Crystal record: FeRh2Ga (P4/mmm)

This crystal was built from FeRh2In (P4/mmm) by replacing In by Ga.

We optimised the atoms and lattice with plane-wave PBEsol in VASP, keeping the symmetry. We then ran SCAN+rVV10 (VASP) on the result. For comparison we relaxed it with the machine-learned potential PET-OMat-S.

Computing times, on virtual CPUs of a shared AMD EPYC server
Method | k-points | One run
PBEsol (VASP) | 12×12×6 | not given
SCAN+rVV10 (VASP) | 12×12×6 | not given
r2SCAN+rVV10 (VASP) | 12×12×6 | not given
RPA@PBEsol (VASP) | n/a | not given
PET-OMat-S | n/a | under 1 s on 1 CPU
PBEsol+DMFT (w2dynamics) | 20×20×10 | 14 min on 8 CPUs
One run is the wall time to compute the 4-atom cell from scratch, at fixed geometry with those k-points, plus any analysis of its bands, orbitals and charges, which differs between methods. The RPA's time for a cell covers about twenty starts of its program, on the primitive cell and several k-meshes, which count as one run. DMFT's k-points and times are for primitive cells, which can have fewer atoms, and one run covers its bands and all the iterations of its loop.

The anisotropy is the energy with the spins across an axis, as a mean over such directions, less that with them along it. Here that axis is the crystal's main axis of symmetry. It is the spin-orbit part alone, with no dipolar or shape energy, for a perfectly ordered crystal at 0 K, from the magnetic force theorem on a finer k-mesh than the one listed (in the first method, 22×22×11). In tests on 17 metals, PBEsol gave the measured sign for 16, but came within a factor of two for only 10. SCAN+rVV10 is the meta-GGA SCAN with nonlocal correlation for dispersion forces. Bulk FeRh2Ga was computed with parallel spins. At its relaxed geometry under PBEsol, the lower of two antiparallel starts ends within 15 meV per magnetic atom, so the true order is left open.

The crystal is tetragonal (P4/mmm). Its primitive cell in POSCAR format:
FeRh2Ga
1.0
2.9764 0 0
0 2.9764 0
0 0 5.9418
Fe Rh Ga
1 2 1
Direct
0.5 0.5 0
0 0 0.251
0 0 0.749
0.5 0.5 0.5

Property | PBEsol | PET-OMat-S | SCAN+rVV10
Formation energy (eV/atom) | −0.371 | −0.380 | n/a
Spin moment per atom (μB) | 1.05 | n/a | 1.10
Volume per atom (Å³) | 13.16 | 13.77 | n/a
Magnetocrystalline anisotropy (positive for an easy axis), in meV/atom | 0.014 | n/a | n/a

It has no band gap in PBEsol, and the states at the Fermi level are mainly Fe d and Rh d. r2SCAN+rVV10 in the program VASP disagrees on the formation energy, giving −0.510 eV/atom. Dynamical mean-field theory (PBEsol+DMFT in w2dynamics; U = 6.6 eV and J = 0.82 eV on Fe d; U = 4.5 eV and J = 0.67 eV on Rh d) describes the paramagnet at 600 K. Such results depend on U and J. The paramagnet is a bad metal, in which d electrons of Fe scatter too strongly to form quasiparticles, so it has no mass enhancement. It has unscreened d moments of up to 3.0 μB.

At 0 K, PBEsol finds no imaginary vibration at the zone centre. The RPA's numerical error is about 5 meV per atom in a crystal with a clear gap and 15 in one without (40 in a magnetic metal), or at times three times that, so it doesn't resolve smaller differences. Its formation energies count from magnetic elements whose own energies can be 0.1 to 0.2 eV per atom off. In RPA@PBEsol (VASP), at the PBEsol geometry and so with some strain energy, this crystal's formation energy from the elements is −0.482 eV/atom.